Relaxed structures: CaCoSb2

The outermost plane of Sb on both faces of a (101) film of CaCoSb2 was replaced by P, Sn or Bi. The film has 16 atoms in its cell. They relaxed, at the in-plane lattice that an earlier step gave it.

A (101) film of CaCoSb2, about 8 Å thick (on the ordered crystal's own axes), spin-polarized, relaxed in PBEsol:
16
Lattice="10.7036 0 0 0 4.2613 0 0 0 19.9062" pbc="T T F"
Sb 9.136 0 6.546
Sb 4.363 0 6.937
Co 9.754 2.131 7.518
Ca 6.918 2.131 7.69
Ca 1.31 0 7.952
Sb 3.814 2.131 8.814
Co 9.106 0 9.096
Sb 10.311 2.131 9.835
Sb 6.859 0 10.072
Co 8.064 2.131 10.81
Sb 2.652 0 11.092
Ca 5.157 2.131 11.954
Ca 10.252 0 12.216
Co 7.416 0 12.388
Sb 2.104 2.131 12.969
Sb 8.034 2.131 13.36

A (101) film of CaCoSb2, about 8 Å thick (on the ordered crystal's own axes), with P for the outermost Sb, relaxed in PBEsol:
16
Lattice="10.7036 0 0 0 4.2613 0 0 0 19.8139" pbc="T T F"
Sb 4.342 0 6.852
P 9.263 0 6.982
Co 9.616 2.131 7.487
Ca 6.916 2.131 7.627
Ca 1.32 0 7.901
Sb 3.832 2.131 8.75
Co 9.093 0 9.12
Sb 10.379 2.131 9.787
Sb 6.791 0 10.026
Co 8.077 2.131 10.694
Sb 2.634 0 11.064
Ca 5.147 2.131 11.912
Ca 10.254 0 12.187
Co 7.554 0 12.327
P 7.907 2.131 12.832
Sb 2.125 2.131 12.962

A (101) film of CaCoSb2, about 8 Å thick (on the ordered crystal's own axes), with Sn for the outermost Sb, relaxed in PBEsol:
16
Lattice="10.7036 0 0 0 4.2613 0 0 0 19.8139" pbc="T T F"
Sb 3.812 0 6.709
Sn 8.773 0 7.039
Ca 6.336 2.131 7.265
Co 9.33 2.131 8.115
Ca 1.04 0 8.19
Sb 3.527 2.131 8.67
Sb 6.705 0 9.528
Co 9.227 0 9.666
Co 7.943 2.131 10.147
Sb 10.465 2.131 10.286
Sb 2.939 0 11.144
Ca 5.426 2.131 11.624
Co 7.84 0 11.699
Ca 0.13 0 12.549
Sn 8.398 2.131 12.775
Sb 2.654 2.131 13.105

A (101) film of CaCoSb2, about 8 Å thick (on the ordered crystal's own axes), with Bi for the outermost Sb, spin-polarized, relaxed in PBEsol:
16
Lattice="10.7036 0 0 0 4.2613 0 0 0 19.8139" pbc="T T F"
Bi 9.139 0 6.313
Sb 4.38 0 6.903
Co 9.77 2.131 7.453
Ca 6.918 2.131 7.694
Ca 1.316 0 7.918
Sb 3.817 2.131 8.776
Co 9.107 0 8.994
Sb 10.279 2.131 9.774
Sb 6.891 0 10.04
Co 8.064 2.131 10.82
Sb 2.65 0 11.038
Ca 5.151 2.131 11.896
Ca 10.252 0 12.12
Co 7.401 0 12.361
Sb 2.087 2.131 12.911
Bi 8.031 2.131 13.501
